Relaxed structures: In4GaAl2As7

One point defect at a time was put into In4GaAl2As7: As vacancy (site 1 of 7); As vacancy (site 2 of 7); As vacancy (site 4 of 7). The perfect cell has 42 atoms. Its lattice was held, and the atoms relaxed.

In4GaAl2As7 (Cm), relaxed in r2SCAN+D3(BJ)-ATM:
{"group": "Cm", "cell": {"a": 13.807, "b": 4.165, "c": 12.524, "beta": 95.79}, "sites": [["Al", "2a", 0.3231, 0.5, 0.0336], ["Al", "2a", 0.4639, 0.5, 0.6132], ["As", "2a", 0.076, 0.5, 0.2805], ["As", "2a", 0.1344, 0, 0.5788], ["As", "2a", 0.2081, 0.5, 0.8712], ["As", "2a", 0.2941, 0, 0.1326], ["As", "2a", 0.3627, 0.5, 0.4408], ["As", "2a", 0.4332, 0, 0.713], ["As", "2a", 0.4919, 0.5, 0.9844], ["Ga", "2a", 0.0315, 0.5, 0.8885], ["In", "2a", 0.1087, 0, 0.1647], ["In", "2a", 0.1776, 0.5, 0.4678], ["In", "2a", 0.2499, 0, 0.758], ["In", "2a", 0.3949, 0, 0.3229]]}

A neutral As vacancy (site 1 of 7) in In4GaAl2As7 (Cm), 42-atom cell, relaxed in r2SCAN:
41
Lattice="6.9289 -6.2724 -0.0035 -6.9289 -6.2724 0.0035 1.2661 0 -12.5092" pbc="T T T"
As 1.322 -8.322 -12.386
As 1.322 -4.223 -12.386
Ga 0.618 -10.469 -11.352
Ga 0.618 -2.076 -11.352
Ga 0.696 -6.272 -11.123
As 5.104 -8.365 -10.902
As 5.104 -4.18 -10.902
As -1.784 -6.272 -10.832
In 4.412 -6.272 -9.46
In -2.552 -8.394 -9.443
In -2.552 -4.151 -9.443
As 1.749 -10.494 -9.069
As 1.749 -2.051 -9.069
As 1.805 -6.272 -8.923
Al 1.249 -8.399 -7.722
Al -5.686 -6.272 -7.722
Al 1.249 -4.146 -7.722
As -1.146 -8.41 -7.208
As 5.775 -6.272 -7.206
As -1.146 -4.135 -7.208
In -1.855 -6.272 -5.874
In 5.068 -8.328 -5.731
In 5.068 -4.216 -5.731
As -4.471 -6.272 -5.564
As 2.441 -8.392 -5.538
As 2.441 -4.153 -5.538
In 1.764 -10.48 -4.075
In 1.764 -2.065 -4.075
In 1.949 -6.272 -4.038
As -0.647 -6.272 -3.547
As -0.738 -10.68 -3.32
As -0.738 -1.865 -3.32
In -1.257 -8.404 -2.168
In -1.257 -4.141 -2.168
As -3.907 -8.399 -1.71
As -3.907 -4.146 -1.71
As 3.165 -6.272 -1.641
In 5.901 -6.272 -1.174
Al -3.974 -6.272 -0.555
Al 2.467 -8.319 -0.426
Al 2.467 -4.226 -0.426

A neutral As vacancy (site 1 of 7) in In4GaAl2As7 (Cm), 42-atom cell, relaxed in PBEsol:
41
Lattice="6.9101 -6.2607 -0.0007 -6.9101 -6.2607 0.0007 1.2577 0 -12.464" pbc="T T T"
As 1.31 -8.303 -12.35
As 1.31 -4.218 -12.35
Ga 0.625 -10.456 -11.322
Ga 0.625 -2.066 -11.322
Ga 0.679 -6.261 -11.087
As 5.096 -8.349 -10.865
As 5.096 -4.172 -10.865
As -1.791 -6.261 -10.789
In -2.545 -8.38 -9.406
In 4.398 -6.261 -9.433
In -2.545 -4.141 -9.406
As 1.744 -10.476 -9.047
As 1.744 -2.046 -9.047
As 1.8 -6.261 -8.896
Al 1.246 -8.386 -7.7
Al -5.668 -6.261 -7.696
Al 1.246 -4.135 -7.7
As -1.147 -8.399 -7.175
As 5.752 -6.261 -7.177
As -1.147 -4.123 -7.175
In -1.848 -6.261 -5.848
In 5.05 -8.308 -5.7
In 5.05 -4.213 -5.7
As 2.429 -8.381 -5.513
As -4.458 -6.261 -5.538
As 2.429 -4.141 -5.513
In 1.739 -10.46 -4.059
In 1.739 -2.061 -4.059
In 1.951 -6.261 -4.025
As -0.637 -6.261 -3.53
As -0.753 -10.688 -3.29
As -0.753 -1.833 -3.29
In -1.262 -8.393 -2.166
In -1.262 -4.128 -2.166
As -3.903 -8.389 -1.716
As -3.903 -4.132 -1.716
As 3.195 -6.261 -1.649
In 5.92 -6.261 -1.115
Al -4.014 -6.261 -0.552
Al 2.464 -8.295 -0.435
Al 2.464 -4.226 -0.435

A neutral As vacancy (site 2 of 7) in In4GaAl2As7 (Cm), 42-atom cell, relaxed in r2SCAN:
41
Lattice="6.9289 -6.2724 -0.0035 -6.9289 -6.2724 0.0035 1.2661 0 -12.5092" pbc="T T T"
As 1.359 -8.401 -12.317
As -5.626 -6.272 -12.278
As 1.359 -4.143 -12.317
Ga 1.207 -6.272 -11.129
Ga 0.628 -10.482 -11.037
Ga 0.628 -2.063 -11.037
As 5.104 -8.403 -10.852
As 5.104 -4.142 -10.852
In -2.528 -8.01 -9.852
In -2.528 -4.535 -9.852
In 4.499 -6.272 -9.428
As 1.855 -10.485 -8.908
As 1.855 -2.059 -8.908
As 1.877 -6.272 -8.818
Al 1.24 -8.419 -7.658
Al 1.24 -4.126 -7.658
Al -5.669 -6.272 -7.637
As -1.201 -8.315 -7.449
As -1.201 -4.23 -7.449
As 5.792 -6.272 -7.165
In 5.025 -8.456 -5.933
In -1.845 -6.272 -5.93
In 5.025 -4.089 -5.933
As 2.432 -8.407 -5.485
As -4.452 -6.272 -5.477
As 2.432 -4.137 -5.485
In 1.877 -6.272 -4.056
In 1.86 -10.496 -3.952
In 1.86 -2.049 -3.952
As -0.699 -6.272 -3.553
As -0.732 -10.422 -3.535
As -0.732 -2.123 -3.535
In -1.328 -8.333 -2.072
In 5.636 -6.272 -2.104
In -1.328 -4.212 -2.072
As 3.025 -6.272 -1.668
As -3.914 -8.278 -1.508
As -3.914 -4.267 -1.508
Al 2.534 -8.362 -0.408
Al 2.534 -4.183 -0.408
Al -4.436 -6.272 -0.006

A neutral As vacancy (site 2 of 7) in In4GaAl2As7 (Cm), 42-atom cell, relaxed in PBEsol:
41
Lattice="6.9101 -6.2607 -0.0007 -6.9101 -6.2607 0.0007 1.2577 0 -12.464" pbc="T T T"
Al -3.159 -6.261 -12.451
As 1.342 -8.391 -12.272
As 1.342 -4.13 -12.272
As -5.619 -6.261 -12.239
Ga 1.183 -6.261 -11.083
Ga 0.619 -10.463 -10.998
Ga 0.619 -2.058 -10.998
As 5.082 -8.396 -10.8
As 5.082 -4.125 -10.8
In -2.519 -7.972 -9.836
In -2.519 -4.55 -9.836
In 4.477 -6.261 -9.391
As 1.864 -10.469 -8.881
As 1.864 -2.053 -8.881
As 1.871 -6.261 -8.773
Al 1.237 -8.409 -7.628
Al -5.652 -6.261 -7.614
Al 1.237 -4.113 -7.628
As -1.208 -8.299 -7.442
As -1.208 -4.222 -7.442
As 5.77 -6.261 -7.133
In 5.006 -8.445 -5.915
In -1.832 -6.261 -5.913
In 5.006 -4.076 -5.915
As 2.423 -8.396 -5.454
As -4.434 -6.261 -5.455
As 2.423 -4.125 -5.454
In 1.875 -6.261 -4.038
In 1.855 -10.481 -3.93
In 1.855 -2.04 -3.93
As -0.732 -10.4 -3.527
As -0.695 -6.261 -3.541
As -0.732 -2.122 -3.527
In -1.329 -8.318 -2.064
In 5.623 -6.261 -2.1
In -1.329 -4.204 -2.064
As 3.02 -6.261 -1.662
As -3.907 -8.254 -1.5
As -3.907 -4.267 -1.5
Al 2.524 -8.347 -0.406
Al 2.524 -4.174 -0.406

A neutral As vacancy (site 4 of 7) in In4GaAl2As7 (Cm), 42-atom cell, spin-polarized, relaxed in r2SCAN:
41
Lattice="6.9289 -6.2724 -0.0035 -6.9289 -6.2724 0.0035 1.2661 0 -12.5092" pbc="T T T"
As 1.326 -8.379 -12.339
As -5.581 -6.272 -12.337
As 1.326 -4.165 -12.339
Ga 0.645 -10.469 -11.129
Ga 0.701 -6.272 -11.129
Ga 0.645 -2.076 -11.129
As -1.78 -6.272 -10.886
As 5.121 -8.267 -10.778
As 5.121 -4.278 -10.778
In -2.463 -8.372 -9.472
In -2.463 -4.173 -9.472
In 4.529 -6.272 -9.034
As 1.81 -10.423 -8.928
As 1.826 -6.272 -8.887
As 1.81 -2.121 -8.928
Al -5.278 -6.272 -7.727
Al 1.222 -8.338 -7.618
Al 1.222 -4.207 -7.618
As -1.18 -8.451 -7.19
As -1.18 -4.094 -7.19
In 5.088 -7.976 -6.138
In 5.088 -4.569 -6.138
In -1.859 -6.272 -5.849
As 2.502 -8.335 -5.524
As 2.502 -4.21 -5.524
As -4.488 -6.272 -5.45
In 1.851 -10.39 -4.019
In 1.837 -6.272 -4.036
In 1.851 -2.154 -4.019
As -0.745 -10.494 -3.67
As -0.745 -2.051 -3.67
As -0.728 -6.272 -3.491
In -1.323 -8.425 -2.127
In 5.659 -6.272 -2.125
In -1.323 -4.12 -2.127
As 3.03 -6.272 -1.651
As -3.918 -8.397 -1.619
As -3.918 -4.148 -1.619
Al 2.486 -8.321 -0.356
Al -4.433 -6.272 -0.415
Al 2.486 -4.223 -0.356

A neutral As vacancy (site 4 of 7) in In4GaAl2As7 (Cm), 42-atom cell, spin-polarized, relaxed in PBEsol:
41
Lattice="6.9101 -6.2607 -0.0007 -6.9101 -6.2607 0.0007 1.2577 0 -12.464" pbc="T T T"
As 1.311 -8.365 -12.3
As -5.577 -6.261 -12.292
As 1.311 -4.156 -12.3
Ga 0.633 -10.446 -11.088
Ga 0.699 -6.261 -11.094
Ga 0.633 -2.076 -11.088
As -1.776 -6.261 -10.84
As 5.096 -8.252 -10.724
As 5.096 -4.269 -10.724
In -2.473 -8.35 -9.431
In -2.473 -4.172 -9.431
In 4.528 -6.261 -8.991
As 1.793 -10.402 -8.894
As 1.833 -6.261 -8.858
As 1.793 -2.119 -8.894
Al -5.355 -6.261 -7.684
Al 1.217 -8.319 -7.59
Al 1.217 -4.202 -7.59
As -1.187 -8.442 -7.156
As -1.187 -4.079 -7.156
In 5.096 -7.936 -6.128
In 5.096 -4.585 -6.128
In -1.87 -6.261 -5.833
As 2.517 -8.317 -5.505
As 2.517 -4.205 -5.505
As -4.486 -6.261 -5.423
In 1.856 -10.367 -4.002
In 1.832 -6.261 -4.031
In 1.856 -2.155 -4.002
As -0.737 -10.474 -3.669
As -0.737 -2.047 -3.669
As -0.727 -6.261 -3.484
In -1.319 -8.411 -2.128
In 5.656 -6.261 -2.12
In -1.319 -4.11 -2.128
As 3.03 -6.261 -1.656
As -3.904 -8.385 -1.613
As -3.904 -4.136 -1.613
Al 2.479 -8.299 -0.352
Al -4.421 -6.261 -0.414
Al 2.479 -4.222 -0.352

A neutral As vacancy (site 4 of 7) in In4GaAl2As7 (Cm), 42-atom cell, spin-polarized, relaxed in r2SCAN+D3(BJ)-ATM:
41
Lattice="6.9037 -6.2482 -0.0023 -6.9037 -6.2482 0.0023 1.2593 0 -12.4603" pbc="T T T"
As 1.318 -8.348 -12.291
As -5.564 -6.248 -12.288
As 1.318 -4.149 -12.291
Ga 0.638 -10.428 -11.086
Ga 0.698 -6.248 -11.086
Ga 0.638 -2.069 -11.086
As -1.774 -6.248 -10.844
As 5.098 -8.232 -10.731
As 5.098 -4.264 -10.731
In -2.462 -8.338 -9.434
In -2.462 -4.158 -9.434
In 4.523 -6.248 -8.983
As 1.796 -10.384 -8.892
As 1.825 -6.248 -8.855
As 1.796 -2.113 -8.892
Al -5.285 -6.248 -7.693
Al 1.217 -8.304 -7.59
Al 1.217 -4.193 -7.59
As -1.177 -8.418 -7.16
As -1.177 -4.078 -7.16
In 5.079 -7.936 -6.124
In 5.079 -4.56 -6.124
In -1.86 -6.248 -5.826
As 2.502 -8.302 -5.507
As 2.502 -4.195 -5.507
As -4.48 -6.248 -5.428
In 1.847 -10.347 -4.002
In 1.831 -6.248 -4.024
In 1.847 -2.15 -4.002
As -0.743 -10.453 -3.662
As -0.743 -2.044 -3.662
As -0.726 -6.248 -3.478
In -1.319 -8.394 -2.119
In 5.641 -6.248 -2.117
In -1.319 -4.102 -2.119
As -3.905 -8.366 -1.611
As 3.02 -6.248 -1.647
As -3.905 -4.13 -1.611
Al 2.476 -8.287 -0.352
Al -4.417 -6.248 -0.413
Al 2.476 -4.209 -0.352
